Trigonal Yb2RbTlS2Se2 from first principles

This crystal was built from YbTlSSe (R3m; itself made from TlYbS2 by substitution) by making a 1 + 1 superlattice of Tl and Rb (0001) planes.

The geometry is from PBEsol (our DFT code, 420 eV cutoff) under symmetry constraints. Values from the machine-learned potential MACE-MPA-0 and r2SCAN (our DFT code) follow a separate relaxation.

Computing times, on virtual CPUs of a shared Intel Xeon (Granite Rapids) server
Method | k-points | One run
PBEsol (our DFT code) | 10×10×10 | 2.6 min on 4 CPUs
r2SCAN (our DFT code) | 10×10×10 | 2.1 min on 6 CPUs
MACE-MPA-0 | n/a | under 1 s on 1 CPU
One run is the wall time to compute the 8-atom cell from scratch, at fixed geometry with those k-points, plus any analysis of its bands, orbitals and charges, which differs between methods.

The density of states is a broadened average over interpolated bands, and can be 20% or more from the value at the Fermi level itself. The orbitals' densities at the program's own Fermi level add up to more than the PBEsol density of states. Two such values in three are over 10% too low, and some by half. The formation energy's elemental references include the S8 molecule. The k-mesh alone can make changes of about 3% in the density of states, so its trend here is hardly resolved. A review of the runs doubts the density of states from PBEsol (our DFT code) and r2SCAN (our DFT code), as the average over energy may be centred away from the program's own Fermi level.

The crystal is trigonal (R3m). Its primitive cell in POSCAR format:
Yb2RbTlS2Se2
1.0
4.0402 0 0
-2.0201 3.4989 0
0 2.3326 14.8733
S Se Yb Rb Tl
2 2 2 1 1
Direct
0.863 0.7261 0.4109
0.3701 0.7402 0.8896
0.6361 0.2723 0.0916
0.1288 0.2576 0.6136
0.4994 0.9988 0.5019
0.0048 0.0096 0.9855
0.2486 0.4971 0.2543
0.7491 0.4983 0.7526

Property | PBEsol | MACE-MPA-0 | r2SCAN
Formation energy (eV/atom) | −1.382 | −1.224 | n/a
Volume per atom (Å³) | 26.28 | 27.94 | 27.44
Bulk modulus (GPa) | n/a | 30 | n/a
Density of states within 0.4 eV of E_F (states/eV per atom) | 1.34 | n/a | 1.30

It has no band gap in PBEsol. In VASP, PBEsol gives a formation energy of −1.209 eV/atom and a density of states within 0.4 eV of E_F of 0.66 states/eV per atom. PBEsol+D3(BJ) in the program VASP disagrees on the density of states within 0.4 eV of E_F, giving 0.66 states/eV per atom.

At 0 K, MACE-MPA-0 finds no imaginary vibration in a supercell of 32 atoms.